Relaxed structures: Sc4ZrZn5

In Sc4ZrZn5, every Zn atom was replaced by Li, Ag or Cd. Each began in the structure of Sc4ZrZn5, and the atoms and the lattice relaxed within its symmetry.

Sc4ZrZn5 (P4/mmm), relaxed in PBEsol (our DFT code):
{"group": "P4/mmm", "cell": {"a": 3.29, "c": 16.574}, "sites": [["Sc", "2g", 0, 0, 0.1995], ["Sc", "2g", 0, 0, 0.4001], ["Zn", "1d", 0.5, 0.5, 0.5], ["Zn", "2h", 0.5, 0.5, 0.1014], ["Zn", "2h", 0.5, 0.5, 0.2989], ["Zr", "1a", 0, 0, 0]]}

Sc4ZrZn5 (P4/mmm), relaxed in BEEF-vdW (VASP):
{"group": "P4/mmm", "cell": {"a": 3.351, "c": 16.866}, "sites": [["Sc", "2g", 0, 0, 0.1992], ["Sc", "2g", 0, 0, 0.4001], ["Zn", "1d", 0.5, 0.5, 0.5], ["Zn", "2h", 0.5, 0.5, 0.1014], ["Zn", "2h", 0.5, 0.5, 0.2989], ["Zr", "1a", 0, 0, 0]]}

Sc4ZrZn5 (P4/mmm), relaxed in r2SCAN+D3(BJ) (our DFT code):
{"group": "P4/mmm", "cell": {"a": 3.296, "c": 16.614}, "sites": [["Sc", "2g", 0, 0, 0.2001], ["Sc", "2g", 0, 0, 0.4002], ["Zn", "1d", 0.5, 0.5, 0.5], ["Zn", "2h", 0.5, 0.5, 0.1019], ["Zn", "2h", 0.5, 0.5, 0.2991], ["Zr", "1a", 0, 0, 0]]}

Sc4ZrZn5 (P4/mmm), relaxed in HSE06 (our DFT code):
{"group": "P4/mmm", "cell": {"a": 3.337, "c": 16.865}, "sites": [["Sc", "2g", 0, 0, 0.1989], ["Sc", "2g", 0, 0, 0.4002], ["Zn", "1d", 0.5, 0.5, 0.5], ["Zn", "2h", 0.5, 0.5, 0.1003], ["Zn", "2h", 0.5, 0.5, 0.2983], ["Zr", "1a", 0, 0, 0]]}

Sc4ZrZn5 (P4/mmm), relaxed in HSE12s (our DFT code):
{"group": "P4/mmm", "cell": {"a": 3.347, "c": 16.931}, "sites": [["Sc", "2g", 0, 0, 0.1987], ["Sc", "2g", 0, 0, 0.4001], ["Zn", "1d", 0.5, 0.5, 0.5], ["Zn", "2h", 0.5, 0.5, 0.1], ["Zn", "2h", 0.5, 0.5, 0.2983], ["Zr", "1a", 0, 0, 0]]}

Sc4ZrLi5 (P4/mmm), relaxed in PBEsol (our DFT code):
{"group": "P4/mmm", "cell": {"a": 3.425, "c": 17.085}, "sites": [["Li", "1d", 0.5, 0.5, 0.5], ["Li", "2h", 0.5, 0.5, 0.095], ["Li", "2h", 0.5, 0.5, 0.2963], ["Sc", "2g", 0, 0, 0.1922], ["Sc", "2g", 0, 0, 0.3986], ["Zr", "1a", 0, 0, 0]]}

Sc4ZrLi5 (P4/mmm), relaxed in BEEF-vdW (VASP):
{"group": "P4/mmm", "cell": {"a": 3.452, "c": 17.226}, "sites": [["Li", "1d", 0.5, 0.5, 0.5], ["Li", "2h", 0.5, 0.5, 0.0947], ["Li", "2h", 0.5, 0.5, 0.2968], ["Sc", "2g", 0, 0, 0.1928], ["Sc", "2g", 0, 0, 0.3987], ["Zr", "1a", 0, 0, 0]]}

Sc4ZrLi5 (P4/mmm), relaxed in r2SCAN+D3(BJ) (our DFT code):
{"group": "P4/mmm", "cell": {"a": 3.432, "c": 17.178}, "sites": [["Li", "1d", 0.5, 0.5, 0.5], ["Li", "2h", 0.5, 0.5, 0.0954], ["Li", "2h", 0.5, 0.5, 0.2969], ["Sc", "2g", 0, 0, 0.1936], ["Sc", "2g", 0, 0, 0.3985], ["Zr", "1a", 0, 0, 0]]}

Sc4ZrLi5 (P4/mmm), relaxed in HSE12s (our DFT code):
{"group": "P4/mmm", "cell": {"a": 3.456, "c": 17.437}, "sites": [["Li", "1d", 0.5, 0.5, 0.5], ["Li", "2h", 0.5, 0.5, 0.0945], ["Li", "2h", 0.5, 0.5, 0.297], ["Sc", "2g", 0, 0, 0.1931], ["Sc", "2g", 0, 0, 0.3979], ["Zr", "1a", 0, 0, 0]]}

Sc4ZrAg5 (P4/mmm), relaxed in BEEF-vdW (VASP):
{"group": "P4/mmm", "cell": {"a": 3.446, "c": 17.399}, "sites": [["Ag", "1d", 0.5, 0.5, 0.5], ["Ag", "2h", 0.5, 0.5, 0.1042], ["Ag", "2h", 0.5, 0.5, 0.3008], ["Sc", "2g", 0, 0, 0.2013], ["Sc", "2g", 0, 0, 0.4002], ["Zr", "1a", 0, 0, 0]]}

Sc4ZrAg5 (P4/mmm), relaxed in r2SCAN+D3(BJ) (our DFT code):
{"group": "P4/mmm", "cell": {"a": 3.377, "c": 17.129}, "sites": [["Ag", "1d", 0.5, 0.5, 0.5], ["Ag", "2h", 0.5, 0.5, 0.1053], ["Ag", "2h", 0.5, 0.5, 0.3012], ["Sc", "2g", 0, 0, 0.2023], ["Sc", "2g", 0, 0, 0.4006], ["Zr", "1a", 0, 0, 0]]}

Sc4ZrCd5 (P4/mmm), relaxed in PBEsol (our DFT code):
{"group": "P4/mmm", "cell": {"a": 3.474, "c": 17.469}, "sites": [["Cd", "1d", 0.5, 0.5, 0.5], ["Cd", "2h", 0.5, 0.5, 0.1013], ["Cd", "2h", 0.5, 0.5, 0.2986], ["Sc", "2g", 0, 0, 0.1988], ["Sc", "2g", 0, 0, 0.3998], ["Zr", "1a", 0, 0, 0]]}

Sc4ZrCd5 (P4/mmm), relaxed in BEEF-vdW (VASP):
{"group": "P4/mmm", "cell": {"a": 3.55, "c": 17.829}, "sites": [["Cd", "1d", 0.5, 0.5, 0.5], ["Cd", "2h", 0.5, 0.5, 0.1012], ["Cd", "2h", 0.5, 0.5, 0.2985], ["Sc", "2g", 0, 0, 0.1984], ["Sc", "2g", 0, 0, 0.3998], ["Zr", "1a", 0, 0, 0]]}

Sc4ZrCd5 (P4/mmm), relaxed in r2SCAN+D3(BJ) (our DFT code):
{"group": "P4/mmm", "cell": {"a": 3.484, "c": 17.555}, "sites": [["Cd", "1d", 0.5, 0.5, 0.5], ["Cd", "2h", 0.5, 0.5, 0.1018], ["Cd", "2h", 0.5, 0.5, 0.2988], ["Sc", "2g", 0, 0, 0.1993], ["Sc", "2g", 0, 0, 0.3999], ["Zr", "1a", 0, 0, 0]]}

Sc4ZrCd5 (P4/mmm), relaxed in HSE06 (our DFT code):
{"group": "P4/mmm", "cell": {"a": 3.513, "c": 17.785}, "sites": [["Cd", "1d", 0.5, 0.5, 0.5], ["Cd", "2h", 0.5, 0.5, 0.1006], ["Cd", "2h", 0.5, 0.5, 0.2982], ["Sc", "2g", 0, 0, 0.1986], ["Sc", "2g", 0, 0, 0.4], ["Zr", "1a", 0, 0, 0]]}

Sc4ZrCd5 (P4/mmm), relaxed in HSE12s (our DFT code):
{"group": "P4/mmm", "cell": {"a": 3.521, "c": 17.823}, "sites": [["Cd", "1d", 0.5, 0.5, 0.5], ["Cd", "2h", 0.5, 0.5, 0.1005], ["Cd", "2h", 0.5, 0.5, 0.2982], ["Sc", "2g", 0, 0, 0.1985], ["Sc", "2g", 0, 0, 0.3998], ["Zr", "1a", 0, 0, 0]]}

Sc4ZrCd5 (P4/mmm), held on the lattice of Sc4ZrZn5, relaxed in r2SCAN (our DFT code):
{"group": "P4/mmm", "cell": {"a": 3.318, "c": 16.739}, "sites": [["Cd", "1d", 0.5, 0.5, 0.5], ["Cd", "2h", 0.5, 0.5, 0.1041], ["Cd", "2h", 0.5, 0.5, 0.3], ["Sc", "2g", 0, 0, 0.2009], ["Sc", "2g", 0, 0, 0.4004], ["Zr", "1a", 0, 0, 0]]}

Sc4ZrCd5 (P4/mmm), held on the lattice of Sc4ZrZn5, relaxed in PBEsol (our DFT code):
{"group": "P4/mmm", "cell": {"a": 3.29, "c": 16.574}, "sites": [["Cd", "1d", 0.5, 0.5, 0.5], ["Cd", "2h", 0.5, 0.5, 0.1041], ["Cd", "2h", 0.5, 0.5, 0.3], ["Sc", "2g", 0, 0, 0.2007], ["Sc", "2g", 0, 0, 0.4003], ["Zr", "1a", 0, 0, 0]]}

Sc4ZrCd5 (P4/mmm), held on the lattice of Sc4ZrZn5, relaxed in BEEF-vdW (VASP):
{"group": "P4/mmm", "cell": {"a": 3.351, "c": 16.865}, "sites": [["Cd", "1d", 0.5, 0.5, 0.5], ["Cd", "2h", 0.5, 0.5, 0.1041], ["Cd", "2h", 0.5, 0.5, 0.3001], ["Sc", "2g", 0, 0, 0.2008], ["Sc", "2g", 0, 0, 0.4004], ["Zr", "1a", 0, 0, 0]]}

Sc4ZrCd5 (P4/mmm), held on the lattice of Sc4ZrZn5, relaxed in r2SCAN+D3(BJ) (our DFT code):
{"group": "P4/mmm", "cell": {"a": 3.296, "c": 16.618}, "sites": [["Cd", "1d", 0.5, 0.5, 0.5], ["Cd", "2h", 0.5, 0.5, 0.1044], ["Cd", "2h", 0.5, 0.5, 0.3001], ["Sc", "2g", 0, 0, 0.201], ["Sc", "2g", 0, 0, 0.4004], ["Zr", "1a", 0, 0, 0]]}

Sc4ZrCd5 (P4/mmm), held on the lattice of Sc4ZrZn5, relaxed in HSE12s (our DFT code):
{"group": "P4/mmm", "cell": {"a": 3.348, "c": 16.918}, "sites": [["Cd", "1d", 0.5, 0.5, 0.5], ["Cd", "2h", 0.5, 0.5, 0.1032], ["Cd", "2h", 0.5, 0.5, 0.2995], ["Sc", "2g", 0, 0, 0.2004], ["Sc", "2g", 0, 0, 0.4003], ["Zr", "1a", 0, 0, 0]]}
